Relaxed structures: LaLuSe3

In LaLuSe3, every Lu atom was replaced by Sc, Y or In. Each began in the structure of LaLuSe3, and the atoms and the lattice relaxed within its symmetry.

LaLuSe3 (Pnma), relaxed in r2SCAN (our DFT code):
{"group": "Pnma", "cell": {"a": 7.677, "b": 10.299, "c": 6.958}, "sites": [["La", "4c", 0.0999, 0.25, 0.4609], ["Lu", "4a", 0, 0, 0], ["Se", "4c", 0.044, 0.75, 0.1379], ["Se", "8d", 0.1856, 0.5664, 0.675]]}

LaLuSe3 (Pnma), relaxed in mBEEF (VASP):
{"group": "Pnma", "cell": {"a": 7.65, "b": 10.359, "c": 6.966}, "sites": [["La", "4c", 0.096, 0.25, 0.4613], ["Lu", "4a", 0, 0, 0], ["Se", "4c", 0.046, 0.75, 0.1363], ["Se", "8d", 0.1877, 0.5681, 0.6792]]}

LaScSe3 (Pnma), relaxed in PBEsol (our DFT code):
{"group": "Pnma", "cell": {"a": 7.502, "b": 9.927, "c": 6.674}, "sites": [["La", "4c", 0.1072, 0.25, 0.4566], ["Sc", "4a", 0, 0, 0], ["Se", "4c", 0.0286, 0.75, 0.1246], ["Se", "8d", 0.1841, 0.5586, 0.6701]]}

LaScSe3 (Pnma), relaxed in mBEEF (VASP):
{"group": "Pnma", "cell": {"a": 7.524, "b": 10.126, "c": 6.908}, "sites": [["La", "4c", 0.0969, 0.25, 0.4627], ["Sc", "4a", 0, 0, 0], ["Se", "4c", 0.0366, 0.75, 0.1275], ["Se", "8d", 0.1883, 0.5624, 0.6819]]}

LaYSe3 (Pnma), relaxed in PBEsol (our DFT code):
{"group": "Pnma", "cell": {"a": 7.72, "b": 10.279, "c": 6.886}, "sites": [["La", "4c", 0.1053, 0.25, 0.4572], ["Se", "4c", 0.0513, 0.75, 0.149], ["Se", "8d", 0.1826, 0.5708, 0.6683], ["Y", "4a", 0, 0, 0]]}

LaYSe3 (Pnma), relaxed in mBEEF (VASP):
{"group": "Pnma", "cell": {"a": 7.715, "b": 10.582, "c": 7.099}, "sites": [["La", "4c", 0.0943, 0.25, 0.4606], ["Se", "4c", 0.0557, 0.75, 0.1465], ["Se", "8d", 0.1875, 0.5744, 0.6809], ["Y", "4a", 0, 0, 0]]}

LaInSe3 (Pnma), relaxed in PBEsol (our DFT code):
{"group": "Pnma", "cell": {"a": 7.719, "b": 9.803, "c": 6.826}, "sites": [["In", "4a", 0, 0, 0], ["La", "4c", 0.1164, 0.25, 0.4479], ["Se", "4c", 0.0446, 0.75, 0.1514], ["Se", "8d", 0.175, 0.5591, 0.6652]]}

LaInSe3 (Pnma), relaxed in mBEEF (VASP):
{"group": "Pnma", "cell": {"a": 7.655, "b": 10.114, "c": 7.013}, "sites": [["In", "4a", 0, 0, 0], ["La", "4c", 0.1079, 0.25, 0.4559], ["Se", "4c", 0.0402, 0.75, 0.1415], ["Se", "8d", 0.1785, 0.5634, 0.6808]]}

LaInSe3 (Pnma), held on the lattice of LaLuSe3, relaxed in r2SCAN (our DFT code):
{"group": "Pnma", "cell": {"a": 7.677, "b": 10.298, "c": 6.958}, "sites": [["In", "4a", 0, 0, 0], ["La", "4c", 0.1097, 0.25, 0.4548], ["Se", "4c", 0.0359, 0.75, 0.1386], ["Se", "8d", 0.1778, 0.5626, 0.6779]]}

LaInSe3 (Pnma), held on the lattice of LaLuSe3, relaxed in PBEsol (our DFT code):
{"group": "Pnma", "cell": {"a": 7.635, "b": 10.144, "c": 6.811}, "sites": [["In", "4a", 0, 0, 0], ["La", "4c", 0.1166, 0.25, 0.4485], ["Se", "4c", 0.036, 0.75, 0.144], ["Se", "8d", 0.1744, 0.5613, 0.669]]}

LaInSe3 (Pnma), held on the lattice of LaLuSe3, relaxed in mBEEF (VASP):
{"group": "Pnma", "cell": {"a": 7.652, "b": 10.36, "c": 6.972}, "sites": [["In", "4a", 0, 0, 0], ["La", "4c", 0.1084, 0.25, 0.455], ["Se", "4c", 0.0373, 0.75, 0.1391], ["Se", "8d", 0.1779, 0.5654, 0.6832]]}
